Crystal record: Ru2Co2Ni5 (C2/m)

This crystal was built from Fe2Co2Ni5 (C2/m) by replacing Fe by Ru.

Structure relaxed by PBEsol in the program VASP. Also run on that structure: r2SCAN (VASP) and BEEF-vdW (VASP). Relaxed separately: the machine-learned potential MACE-MPA-0.

Computing times, on virtual CPUs of a shared Intel Xeon server
Method | k-points | One run
PBEsol (VASP) | 9×9×6 | not given
BEEF-vdW (VASP) | 9×9×6 | not given
r2SCAN (VASP) | 9×9×6 | not given
MACE-MPA-0 | n/a | under 1 s on 1 CPU
PBEsol+DMFT (w2dynamics) | 10×10×6 | 17 min on 16 CPUs
One run is the wall time to compute the 9-atom cell from scratch, at fixed geometry with those k-points, plus any analysis of its bands, orbitals and charges, which differs between methods. DMFT's k-points and times are for primitive cells, which can have fewer atoms, and one run covers its bands and all the iterations of its loop.

BEEF-vdW is a GGA with nonlocal correlation for dispersion forces, fitted with surface chemistry in mind. The density of states is a broadened average over interpolated bands, and can be 20% or more from the value at the Fermi level itself. Bulk Ru2Co2Ni5 was computed with parallel spins. At its relaxed geometry under PBEsol, one antiparallel start ends about 30 meV per magnetic atom higher, and no other order was tried.

{"space_group": "C2/m (No. 12)", "abc_angstrom": [10.624, 3.529, 5.609], "angles": [90, 108.8, 90], "sites": [["Ru", "4i", 0.5551, 0, 0.3348], ["Co", "4i", 0.1093, 0, 0.669], ["Ni", "2a", 0, 0, 0], ["Ni", "4i", 0.223, 0, 0.3367], ["Ni", "4i", 0.6701, 0, 0.0009]]}

At 0 K, MACE-MPA-0 finds no imaginary vibration in a supercell of 72 atoms. In PBEsol it is unstable against its elements.

Property | Method and value
Formation energy (eV/atom) | PBEsol gives 0.096, MACE-MPA-0 gives 0.098
Spin moment per atom (μB) | PBEsol gives 0.51, r2SCAN gives 0.92, BEEF-vdW gives 0.59
Volume per atom (Å³) | PBEsol gives 11.06, MACE-MPA-0 gives 11.71
Bulk modulus (GPa) | MACE-MPA-0 gives 220
Density of states at E_F (states/eV per atom) | PBEsol gives 1.41, r2SCAN gives 1.02, BEEF-vdW gives 1.34

It has no band gap in PBEsol, and the states at the Fermi level are mainly Ni d, Co d and Ru d. Dynamical mean-field theory (PBEsol+DMFT in w2dynamics; U = 7.3 eV and J = 0.88 eV on Co d; U = 8.5 eV and J = 0.93 eV on Ni d; U = 4.7 eV and J = 0.62 eV on Ru d) describes the paramagnet at 600 K. Such results depend on U and J. The paramagnet is a Fermi liquid. It has a mass enhancement of 1.8 and no large unscreened d moment.